Crystal record: Ta5Cr4Co (P4/mmm)

This crystal was modelled from Ti5Mn4Co (P4/mmm) by replacing Ti by Ta, then replacing Mn by Cr.

Method
VASP relaxed the cell in PBEsol, with PBE PAW potentials (Cr_pv, Co, Ta_pv), a 500 eV cutoff, Gaussian smearing of 0.1 eV. A copy was also relaxed with the machine-learned potential PET-OMat-S.

Computing times, on virtual CPUs of a shared Intel Xeon server
Method | k-points | One run
PBEsol (VASP) | 11×11×2 | not given
r2SCAN (GPAW) | 11×11×2 | 5.5 min on 8 CPUs
OFR2 (VASP) | 11×11×2 | not given
PET-OMat-S | n/a | under 1 s on 1 CPU
One run is the wall time to compute the 10-atom cell from scratch, at fixed geometry with those k-points, plus any analysis of its bands, orbitals and charges, which differs between methods.

The properties listed below are for a state with no moment on Co or Cr. The density of states is a broadened average over interpolated bands, and can be 20% or more from the value at the Fermi level itself.

Properties
Method | Formation energy (eV/atom) | Volume per atom (Å³) | Bulk modulus (GPa) | Density of states at E_F (states/eV per atom)
PBEsol | −0.064 | 14.24 | n/a | 0.78
PET-OMat-S | −0.069 | 14.75 | 211 | n/a

It has no band gap in PBEsol.

Stability
At 0 K, PET-OMat-S finds no imaginary vibration in a supercell of 40 atoms.

Structure
data_Ta5Cr4Co
_symmetry_space_group_name_H-M 'P4/mmm'
_symmetry_Int_Tables_number 123
_cell_length_a 3.063
_cell_length_b 3.063
_cell_length_c 15.178
_cell_angle_alpha 90
_cell_angle_beta 90
_cell_angle_gamma 90
loop_
_atom_site_label
_atom_site_fract_x
_atom_site_fract_y
_atom_site_fract_z
Ta1 0 0 0
Ta2 0 0 0.2021
Ta3 0 0 0.4007
Cr1 0.5 0.5 0.1006
Cr2 0.5 0.5 0.3041
Co1 0.5 0.5 0.5